Relaxed structures: LuO2

In LuO2, one Lu atom in 8 was replaced by Ca, Sc or Ti. All runs used one cell of 24 atoms, in which the atoms and the lattice relaxed.

LuO2 (C2/m), relaxed in r2SCAN+rVV10:
{"group": "C2/m", "cell": {"a": 6.748, "b": 3.565, "c": 6.009, "beta": 95.8}, "sites": [["Lu", "4i", 0.1795, 0, 0.228], ["O", "4i", 0.0958, 0.5, 0.4518], ["O", "4i", 0.1451, 0, 0.853]]}

Ca substituting for Lu in LuO2 (C2/m), 1 in 8, spin-polarized, relaxed in r2SCAN:
24
Lattice="0.6092 3.5851 -6.1056 0.6092 -3.5851 -6.1056 -6.7322 -3.5851 0.0022" pbc="T T T"
Lu -1.075 -1.78 -10.855
Ca -4.428 -3.585 -10.787
O -5.155 -1.73 -9.393
O -1.764 0 -9.411
O 0.235 -1.814 -8.899
O -3.079 -3.585 -8.771
Lu -3.84 -1.779 -7.458
Lu -0.47 0 -7.482
O -5.075 -3.585 -7.025
O -1.672 -1.763 -7.014
O -1.672 1.763 -7.014
O -0.556 -3.585 -5.255
O -3.783 -5.29 -5.245
O -3.783 -1.88 -5.245
O -0.469 0 -5.221
Lu -5.032 -3.585 -4.744
Lu -1.684 -1.805 -4.749
O -5.764 -1.855 -3.287
O -2.412 0 -3.327
O -3.722 -3.585 -2.776
O -0.375 -1.771 -2.794
Lu -4.449 -1.806 -1.352
Lu -1.081 0 -1.357
O -5.673 -3.585 -0.94

Ca substituting for Lu in LuO2 (C2/m), 1 in 8, spin-polarized, relaxed in PBEsol:
24
Lattice="0.5966 3.5684 -6.0548 0.5966 -3.5684 -6.0548 -6.7252 -3.5684 -0.011" pbc="T T T"
Lu -1.102 -1.773 -10.769
Ca -4.453 -3.568 -10.708
O -5.166 -1.72 -9.326
O -1.781 0 -9.337
O 0.217 -1.804 -8.826
O -3.099 -3.568 -8.716
Lu -3.844 -1.772 -7.405
Lu -0.476 0 -7.422
O -5.08 -3.568 -6.98
O -1.684 -1.756 -6.965
O -1.684 1.756 -6.965
O -3.792 -5.27 -5.204
O -0.565 -3.568 -5.209
O -3.792 -1.867 -5.204
O -0.48 0 -5.177
Lu -5.044 -3.568 -4.715
Lu -1.698 -1.796 -4.715
O -5.762 -1.848 -3.272
O -2.411 0 -3.296
O -3.724 -3.568 -2.763
O -0.38 -1.765 -2.771
Lu -4.441 -1.797 -1.35
Lu -1.075 0 -1.35
O -5.666 -3.568 -0.946

Ca substituting for Lu in LuO2 (C2/m), 1 in 8, spin-polarized, relaxed in r2SCAN+rVV10:
24
Lattice="0.6068 3.5718 -6.0716 0.6068 -3.5718 -6.0716 -6.7214 -3.5718 0.0007" pbc="T T T"
Lu -1.077 -1.774 -10.792
Ca -4.425 -3.572 -10.727
O -1.763 0 -9.362
O -5.149 -1.725 -9.346
O 0.232 -1.807 -8.845
O -3.076 -3.572 -8.724
Lu -3.834 -1.772 -7.419
Lu -0.469 0 -7.444
O -5.067 -3.572 -6.99
O -1.672 -1.757 -6.979
O -1.672 1.757 -6.979
O -3.778 -5.273 -5.212
O -0.552 -3.572 -5.222
O -3.778 -1.87 -5.212
O -0.468 0 -5.189
Lu -5.028 -3.572 -4.716
Lu -1.684 -1.798 -4.72
O -5.756 -1.847 -3.275
O -2.408 0 -3.313
O -3.718 -3.572 -2.76
O -0.375 -1.765 -2.773
Lu -1.078 0 -1.352
Lu -4.441 -1.8 -1.348
O -5.665 -3.572 -0.939

Sc substituting for Lu in LuO2 (C2/m), 1 in 8, relaxed in r2SCAN:
24
Lattice="0.6061 3.5526 -5.9736 0.6061 -3.5526 -5.9736 -6.7333 -3.5526 -0.001" pbc="T T T"
O -3.25 -1.832 -11.058
O 0.206 0 -11.05
Sc -4.446 -3.553 -10.623
Lu -1.086 -1.783 -10.578
O -5.143 -1.819 -9.268
O -1.793 0 -9.26
O -3.158 -3.553 -8.742
O 0.247 -1.77 -8.675
Lu -3.84 -1.78 -7.339
Lu -0.463 0 -7.339
O -5.056 -3.553 -6.831
O -1.701 -1.789 -6.843
O -5.056 0 -6.825
O -3.856 -1.721 -5.084
O -0.458 0 -5.098
Lu -5.06 -3.553 -4.604
Lu -1.692 -1.769 -4.604
O -5.749 -1.733 -3.295
O -2.384 0 -3.26
O -3.742 -3.553 -2.696
O -0.359 -1.783 -2.701
Lu -4.446 -1.772 -1.365
Lu -1.056 0 -1.345
O -2.307 -1.764 -0.869

Sc substituting for Lu in LuO2 (C2/m), 1 in 8, relaxed in PBEsol:
24
Lattice="0.5986 3.539 -5.9315 0.5986 -3.539 -5.9315 -6.7183 -3.539 -0.0079" pbc="T T T"
O -3.255 -1.825 -10.98
O 0.194 0 -10.969
Sc -4.451 -3.539 -10.554
Lu -1.099 -1.776 -10.507
O -5.138 -1.814 -9.209
O -1.797 0 -9.195
O -3.162 -3.539 -8.686
O 0.237 -1.762 -8.617
Lu -3.835 -1.773 -7.29
Lu -0.465 0 -7.287
O -5.053 -3.539 -6.792
O -1.703 -1.782 -6.801
O -5.05 0 -6.784
O -0.463 0 -5.059
O -3.854 -1.714 -5.049
Lu -5.057 -3.539 -4.578
Lu -1.697 -1.763 -4.576
O -5.737 -1.725 -3.278
O -2.383 0 -3.24
O -3.738 -3.539 -2.682
O -0.362 -1.777 -2.686
Lu -4.434 -1.766 -1.359
Lu -1.051 0 -1.336
O -2.301 -1.757 -0.87

Sc substituting for Lu in LuO2 (C2/m), 1 in 8, relaxed in r2SCAN+rVV10:
24
Lattice="0.6057 3.5409 -5.9482 0.6057 -3.5409 -5.9482 -6.7198 -3.5409 -0.0001" pbc="T T T"
O -3.24 -1.826 -11.007
O 0.207 0 -11
Sc -4.437 -3.541 -10.575
Lu -1.083 -1.777 -10.532
O -5.13 -1.815 -9.231
O -1.788 0 -9.222
O -3.151 -3.541 -8.702
O 0.248 -1.764 -8.636
Lu -3.831 -1.775 -7.308
Lu -0.461 0 -7.308
O -5.047 -3.541 -6.804
O -1.697 -1.783 -6.816
O -5.046 0 -6.798
O -3.846 -1.715 -5.059
O -0.455 0 -5.073
Lu -5.049 -3.541 -4.582
Lu -1.688 -1.764 -4.584
O -5.736 -1.726 -3.283
O -2.379 0 -3.248
O -3.735 -3.541 -2.681
O -0.358 -1.777 -2.688
Lu -4.437 -1.766 -1.36
Lu -1.053 0 -1.34
O -2.303 -1.758 -0.868

Ti substituting for Lu in LuO2 (C2/m), 1 in 8, spin-polarized, relaxed in r2SCAN:
24
Lattice="0.6952 3.5634 -5.9612 0.6952 -3.5634 -5.9612 -6.6649 -3.5634 0.1072" pbc="T T T"
O -3.047 -1.974 -10.956
O 0.503 0 -10.991
Ti -4.215 -3.563 -10.562
Lu -0.842 -1.81 -10.465
O -4.791 -1.916 -9.346
O -1.691 0 -9.28
O -2.99 -3.563 -8.755
O 0.289 -1.771 -8.498
Lu -3.759 -1.797 -7.301
Lu -0.385 0 -7.313
O -4.865 -3.563 -6.673
O -1.652 -1.834 -6.735
O -4.897 0 -6.654
O -0.358 0 -5.074
O -3.743 -1.589 -4.995
Lu -4.912 -3.563 -4.487
Lu -1.537 -1.753 -4.504
O -5.486 -1.647 -3.384
O -2.305 0 -3.221
O -3.655 -3.563 -2.584
O -0.406 -1.793 -2.537
Lu -4.454 -1.766 -1.34
Lu -1.056 0 -1.318
O -2.347 -1.729 -0.774

Ti substituting for Lu in LuO2 (C2/m), 1 in 8, spin-polarized, relaxed in PBEsol:
24
Lattice="0.6773 3.5409 -5.9144 0.6773 -3.5409 -5.9144 -6.6721 -3.5409 0.0855" pbc="T T T"
O -3.079 -1.952 -10.88
O 0.458 0 -10.901
Ti -4.269 -3.541 -10.485
Lu -0.891 -1.795 -10.395
O -4.818 -1.919 -9.285
O -1.719 0 -9.195
O -3.02 -3.541 -8.696
O 0.262 -1.761 -8.452
Lu -3.772 -1.785 -7.25
Lu -0.392 0 -7.261
O -1.67 -1.82 -6.7
O -4.896 -3.541 -6.643
O -4.924 0 -6.616
O -3.756 -1.589 -4.966
O -0.378 0 -5.034
Lu -4.947 -3.541 -4.468
Lu -1.568 -1.746 -4.481
O -5.495 -1.622 -3.371
O -2.322 0 -3.198
O -3.677 -3.541 -2.584
O -0.415 -1.78 -2.537
Lu -4.45 -1.756 -1.336
Lu -1.049 0 -1.313
O -2.347 -1.721 -0.786

Ti substituting for Lu in LuO2 (C2/m), 1 in 8, spin-polarized, relaxed in r2SCAN+rVV10:
24
Lattice="0.6953 3.5533 -5.9394 0.6953 -3.5533 -5.9394 -6.6452 -3.5533 0.1092" pbc="T T T"
O -3.031 -1.965 -10.913
O 0.5 0 -10.948
Ti -4.201 -3.553 -10.519
Lu -0.835 -1.804 -10.426
O -4.775 -1.912 -9.313
O -1.684 0 -9.246
O -2.978 -3.553 -8.716
O 0.296 -1.765 -8.465
Lu -3.746 -1.793 -7.274
Lu -0.384 0 -7.285
O -1.644 -1.828 -6.713
O -4.852 -3.553 -6.649
O -4.882 0 -6.626
O -0.354 0 -5.053
O -3.726 -1.589 -4.974
Lu -4.891 -3.553 -4.469
Lu -1.531 -1.75 -4.487
O -5.47 -1.641 -3.374
O -2.297 0 -3.21
O -3.643 -3.553 -2.566
O -0.399 -1.788 -2.526
Lu -4.441 -1.761 -1.334
Lu -1.054 0 -1.313
O -2.339 -1.725 -0.774
